Relaxed structures: Zr2CSn

Biaxial strain was applied to Zr2CSn in the (0001) plane. Positive strain is tensile. Indices refer to the conventional cell of the ordered crystal (P63/mmc). The atoms and the rest of the lattice relaxed, so that the only stress is the imposed one.

Zr2CSn (P63/mmc), -1.5% biaxial strain in the (0001) plane, relaxed in r2SCAN (VASP):
{"group": "P6_3/mmc", "cell": {"a": 3.329, "c": 14.807}, "sites": [["C", "2a", 0, 0, 0], ["Sn", "2d", "1/3", "2/3", 0.75], ["Zr", "4f", "1/3", "2/3", 0.0856]]}

Zr2CSn (P63/mmc), -1.5% biaxial strain in the (0001) plane, relaxed in PBEsol (VASP):
{"group": "P6_3/mmc", "cell": {"a": 3.29, "c": 14.757}, "sites": [["C", "2a", 0, 0, 0], ["Sn", "2d", "1/3", "2/3", 0.75], ["Zr", "4f", "1/3", "2/3", 0.0857]]}

Zr2CSn (P63/mmc), -0.75% biaxial strain in the (0001) plane, relaxed in r2SCAN (VASP):
{"group": "P6_3/mmc", "cell": {"a": 3.354, "c": 14.716}, "sites": [["C", "2a", 0, 0, 0], ["Sn", "2d", "1/3", "2/3", 0.75], ["Zr", "4f", "1/3", "2/3", 0.0853]]}

Zr2CSn (P63/mmc), -0.75% biaxial strain in the (0001) plane, relaxed in PBEsol (VASP):
{"group": "P6_3/mmc", "cell": {"a": 3.315, "c": 14.666}, "sites": [["C", "2a", 0, 0, 0], ["Sn", "2d", "1/3", "2/3", 0.75], ["Zr", "4f", "1/3", "2/3", 0.0856]]}

Zr2CSn (P63/mmc), +0.75% biaxial strain in the (0001) plane, relaxed in r2SCAN (VASP):
{"group": "P6_3/mmc", "cell": {"a": 3.405, "c": 14.56}, "sites": [["C", "2a", 0, 0, 0], ["Sn", "2d", "1/3", "2/3", 0.75], ["Zr", "4f", "1/3", "2/3", 0.085]]}

Zr2CSn (P63/mmc), +0.75% biaxial strain in the (0001) plane, relaxed in PBEsol (VASP):
{"group": "P6_3/mmc", "cell": {"a": 3.365, "c": 14.494}, "sites": [["C", "2a", 0, 0, 0], ["Sn", "2d", "1/3", "2/3", 0.75], ["Zr", "4f", "1/3", "2/3", 0.0851]]}

Zr2CSn (P63/mmc), +1.5% biaxial strain in the (0001) plane, relaxed in r2SCAN (VASP):
{"group": "P6_3/mmc", "cell": {"a": 3.43, "c": 14.491}, "sites": [["C", "2a", 0, 0, 0], ["Sn", "2d", "1/3", "2/3", 0.75], ["Zr", "4f", "1/3", "2/3", 0.0849]]}

Zr2CSn (P63/mmc), +1.5% biaxial strain in the (0001) plane, relaxed in PBEsol (VASP):
{"group": "P6_3/mmc", "cell": {"a": 3.391, "c": 14.42}, "sites": [["C", "2a", 0, 0, 0], ["Sn", "2d", "1/3", "2/3", 0.75], ["Zr", "4f", "1/3", "2/3", 0.085]]}

Zr2CSn (P63/mmc), +1.5% biaxial strain in the (0001) plane, other dimensions held, relaxed in r2SCAN (VASP):
{"group": "P6_3/mmc", "cell": {"a": 3.43, "c": 14.632}, "sites": [["C", "2a", 0, 0, 0], ["Sn", "2d", "1/3", "2/3", 0.75], ["Zr", "4f", "1/3", "2/3", 0.0845]]}

Zr2CSn (P63/mmc), +1.5% biaxial strain in the (0001) plane, other dimensions held, relaxed in PBEsol (VASP):
{"group": "P6_3/mmc", "cell": {"a": 3.391, "c": 14.576}, "sites": [["C", "2a", 0, 0, 0], ["Sn", "2d", "1/3", "2/3", 0.75], ["Zr", "4f", "1/3", "2/3", 0.0845]]}
